Relaxed structures: MgCd2SeTe2

In MgCd2SeTe2, every Cd atom was replaced by Mn, Zn, Hg or Pb. Each began in the structure of MgCd2SeTe2, and the atoms and the lattice relaxed within its symmetry.

MgCd2SeTe2 (Immm), unstable to distortion according to a learned potential, relaxed in r2SCAN:
{"group": "Immm", "cell": {"a": 4.192, "b": 5.877, "c": 12.623}, "sites": [["Cd", "4i", 0, 0, 0.3465], ["Mg", "2a", 0, 0, 0], ["Se", "2d", 0, 0.5, 0], ["Te", "4j", 0, 0.5, 0.3357]]}

MgMn2SeTe2 (Immm), spin-polarized, not the ground state, relaxed in r2SCAN:
{"group": "Immm", "cell": {"a": 4.075, "b": 5.736, "c": 12.251}, "sites": [["Mg", "2a", 0, 0, 0], ["Mn", "4i", 0, 0, 0.3479], ["Se", "2d", 0, 0.5, 0], ["Te", "4j", 0, 0.5, 0.3296]]}

MgZn2SeTe2 (Immm), unstable to distortion according to a learned potential, relaxed in r2SCAN:
{"group": "Immm", "cell": {"a": 4.023, "b": 5.553, "c": 12.262}, "sites": [["Mg", "2a", 0, 0, 0], ["Se", "2d", 0, 0.5, 0], ["Te", "4j", 0, 0.5, 0.3269], ["Zn", "4i", 0, 0, 0.3516]]}

MgHg2SeTe2 (Immm), unstable to distortion according to a learned potential, relaxed in r2SCAN:
{"group": "Immm", "cell": {"a": 4.264, "b": 5.773, "c": 12.936}, "sites": [["Hg", "4i", 0, 0, 0.3475], ["Mg", "2a", 0, 0, 0], ["Se", "2d", 0, 0.5, 0], ["Te", "4j", 0, 0.5, 0.3416]]}

MgPb2SeTe2 (Immm), unstable to distortion according to a learned potential, relaxed in r2SCAN:
{"group": "Immm", "cell": {"a": 4.336, "b": 6.398, "c": 13.227}, "sites": [["Mg", "2a", 0, 0, 0], ["Pb", "4i", 0, 0, 0.3425], ["Se", "2d", 0, 0.5, 0], ["Te", "4j", 0, 0.5, 0.3493]]}

MgHg2SeTe2 (Immm), held on the lattice of MgCd2SeTe2, relaxed in PBEsol:
{"group": "Immm", "cell": {"a": 4.144, "b": 5.816, "c": 12.498}, "sites": [["Hg", "4i", 0, 0, 0.3454], ["Mg", "2a", 0, 0, 0], ["Se", "2d", 0, 0.5, 0], ["Te", "4j", 0, 0.5, 0.3376]]}

MgHg2SeTe2 (Immm), held on the lattice of MgCd2SeTe2, relaxed in r2SCAN:
{"group": "Immm", "cell": {"a": 4.192, "b": 5.876, "c": 12.622}, "sites": [["Hg", "4i", 0, 0, 0.3459], ["Mg", "2a", 0, 0, 0], ["Se", "2d", 0, 0.5, 0], ["Te", "4j", 0, 0.5, 0.3396]]}
